Relaxed structures: InGa3As2Sb2

In InGa3As2Sb2, every Sb atom was replaced by P or Bi. Each began in the structure of InGa3As2Sb2, and the atoms and the lattice relaxed within its symmetry.

InGa3As2Sb2 (Amm2), relaxed in r2SCAN:
{"group": "Amm2", "cell": {"a": 4.258, "b": 8.489, "c": 12.06}, "sites": [["As", "2a", 0, 0, 0.135], ["As", "2a", 0, 0, 0.6239], ["Ga", "2b", 0.5, 0, 0.5074], ["Ga", "4d", 0, 0.2492, 0.7419], ["In", "2b", 0.5, 0, 0.0096], ["Sb", "4e", 0.5, 0.2425, 0.3701]]}

InGa3As2Sb2 (Amm2), relaxed in PBEsol:
{"group": "Amm2", "cell": {"a": 4.245, "b": 8.461, "c": 12.018}, "sites": [["As", "2a", 0, 0, 0.135], ["As", "2a", 0, 0, 0.6239], ["Ga", "2b", 0.5, 0, 0.5077], ["Ga", "4d", 0, 0.2488, 0.7418], ["In", "2b", 0.5, 0, 0.0094], ["Sb", "4e", 0.5, 0.2424, 0.3701]]}

InGa3As2Sb2 (Amm2), relaxed in r2SCAN+D4:
{"group": "Amm2", "cell": {"a": 4.24, "b": 8.453, "c": 12.011}, "sites": [["As", "2a", 0, 0, 0.1352], ["As", "2a", 0, 0, 0.6239], ["Ga", "2b", 0.5, 0, 0.5075], ["Ga", "4d", 0, 0.2489, 0.7418], ["In", "2b", 0.5, 0, 0.0096], ["Sb", "4e", 0.5, 0.2425, 0.3701]]}

InGa3As2P2 (Amm2), relaxed in r2SCAN:
{"group": "Amm2", "cell": {"a": 3.998, "b": 8.036, "c": 11.372}, "sites": [["As", "2a", 0, 0, 0.1355], ["As", "2a", 0, 0, 0.6254], ["Ga", "2b", 0.5, 0, 0.4956], ["Ga", "4d", 0, 0.2495, 0.2541], ["In", "2b", 0.5, 0, 0.9948], ["P", "4e", 0.5, 0.2396, 0.3702]]}

InGa3As2P2 (Amm2), relaxed in PBEsol:
{"group": "Amm2", "cell": {"a": 3.988, "b": 8.016, "c": 11.341}, "sites": [["As", "2a", 0, 0, 0.1354], ["As", "2a", 0, 0, 0.6254], ["Ga", "2b", 0.5, 0, 0.4955], ["Ga", "4d", 0, 0.2498, 0.2543], ["In", "2b", 0.5, 0, 0.9945], ["P", "4e", 0.5, 0.2397, 0.3702]]}

InGa3As2P2 (Amm2), relaxed in r2SCAN+D4:
{"group": "Amm2", "cell": {"a": 3.982, "b": 8.005, "c": 11.328}, "sites": [["As", "2a", 0, 0, 0.1355], ["As", "2a", 0, 0, 0.6254], ["Ga", "2b", 0.5, 0, 0.4957], ["Ga", "4d", 0, 0.2496, 0.2542], ["In", "2b", 0.5, 0, 0.9946], ["P", "4e", 0.5, 0.2395, 0.3702]]}

InGa3As2Bi2 (Amm2), relaxed in PBEsol:
{"group": "Amm2", "cell": {"a": 4.318, "b": 8.556, "c": 12.307}, "sites": [["As", "2a", 0, 0, 0.1346], ["As", "2a", 0, 0, 0.6235], ["Bi", "4e", 0.5, 0.2423, 0.3699], ["Ga", "2b", 0.5, 0, 0.5122], ["Ga", "4d", 0, 0.2483, 0.7383], ["In", "2b", 0.5, 0, 0.0133]]}

InGa3As2Bi2 (Amm2), relaxed in r2SCAN+D4:
{"group": "Amm2", "cell": {"a": 4.31, "b": 8.561, "c": 12.277}, "sites": [["As", "2a", 0, 0, 0.135], ["As", "2a", 0, 0, 0.6235], ["Bi", "4e", 0.5, 0.243, 0.37], ["Ga", "2b", 0.5, 0, 0.5112], ["Ga", "4d", 0, 0.2485, 0.7384], ["In", "2b", 0.5, 0, 0.0135]]}

InGa3As2Bi2 (Amm2), held on the lattice of InGa3As2Sb2, relaxed in r2SCAN:
{"group": "Amm2", "cell": {"a": 4.263, "b": 8.486, "c": 12.054}, "sites": [["As", "2a", 0, 0, 0.1357], ["As", "2a", 0, 0, 0.6232], ["Bi", "4e", 0.5, 0.243, 0.37], ["Ga", "2b", 0.5, 0, 0.5112], ["Ga", "4d", 0, 0.2478, 0.7381], ["In", "2b", 0.5, 0, 0.0137]]}

InGa3As2Bi2 (Amm2), held on the lattice of InGa3As2Sb2, relaxed in PBEsol:
{"group": "Amm2", "cell": {"a": 4.249, "b": 8.462, "c": 12.009}, "sites": [["As", "2a", 0, 0, 0.1358], ["As", "2a", 0, 0, 0.6231], ["Bi", "4e", 0.5, 0.2425, 0.37], ["Ga", "2b", 0.5, 0, 0.5119], ["Ga", "4d", 0, 0.2473, 0.7377], ["In", "2b", 0.5, 0, 0.0137]]}

InGa3As2Bi2 (Amm2), held on the lattice of InGa3As2Sb2, relaxed in r2SCAN+D4:
{"group": "Amm2", "cell": {"a": 4.245, "b": 8.451, "c": 12.004}, "sites": [["As", "2a", 0, 0, 0.136], ["As", "2a", 0, 0, 0.623], ["Bi", "4e", 0.5, 0.2431, 0.37], ["Ga", "2b", 0.5, 0, 0.5111], ["Ga", "4d", 0, 0.2475, 0.738], ["In", "2b", 0.5, 0, 0.014]]}
